Tetragonal YAg3Pd8Bi4 from first principles

YAg3Pd8Bi4 was built from YPd2Bi (Fm-3m) by rearranging the Y and Bi atoms into a pattern of space group P4/mmm, then replacing 75% of the Y by Ag in an ordered pattern.

How was it computed?
Structure relaxed by r2SCAN in the program VASP. Relaxed separately: PBEsol (VASP) and the machine-learned potential PET-MAD-S 1.6.

Computing times, on virtual CPUs of a shared Intel Xeon server
Method | k-points | One run
r2SCAN (VASP) | 5×5×5 | 3.7 min on 4 CPUs
PBEsol (VASP) | 5×5×5 | 2.8 min on 2 CPUs
MS0 (VASP) | 5×5×5 | 9.4 min on 2 CPUs
PET-MAD-S 1.6 | n/a | under 1 s on 1 CPU
One run is the wall time to compute the 16-atom cell from scratch, at fixed geometry with those k-points, plus any analysis of its bands, orbitals and charges, which differs between methods.

The density of states is a broadened average over interpolated bands, and can be 20% or more from the value at the Fermi level itself.

Where are the atoms?
The crystal is tetragonal (I4/mmm). Its primitive cell in extended XYZ format, in Å:
16
Lattice="0 6.8951 0 -6.8951 0 0 3.4475 -3.4475 6.4046" pbc="T T T"
Ag 0 0 0
Ag -3.448 0 0
Ag 0 3.448 0
Y -3.448 3.448 0
Bi 0 0 3.232
Bi -3.448 0 3.202
Bi 0 3.448 3.202
Bi -3.448 3.448 3.172
Pd -5.214 1.681 1.502
Pd -1.681 1.681 1.502
Pd -5.214 5.214 1.502
Pd -1.681 5.214 1.502
Pd 1.766 1.766 4.902
Pd -1.766 1.766 4.902
Pd 1.766 -1.766 4.902
Pd -1.766 -1.766 4.902

What does the calculation predict?
Property | r2SCAN | PBEsol | PET-MAD-S 1.6
Formation energy (eV/atom) | −0.262 | −0.285 | −0.253
Volume per atom (Å³) | 19.03 | 18.42 | 19.13
Bulk modulus (GPa) | n/a | n/a | 108
Density of states within 0.4 eV of E_F (states/eV per atom) | 0.42 | 0.43 | n/a

It has no band gap in r2SCAN.

What is known of its stability?
At 0 K, PET-MAD-S 1.6 finds a vibration that is very soft or unstable.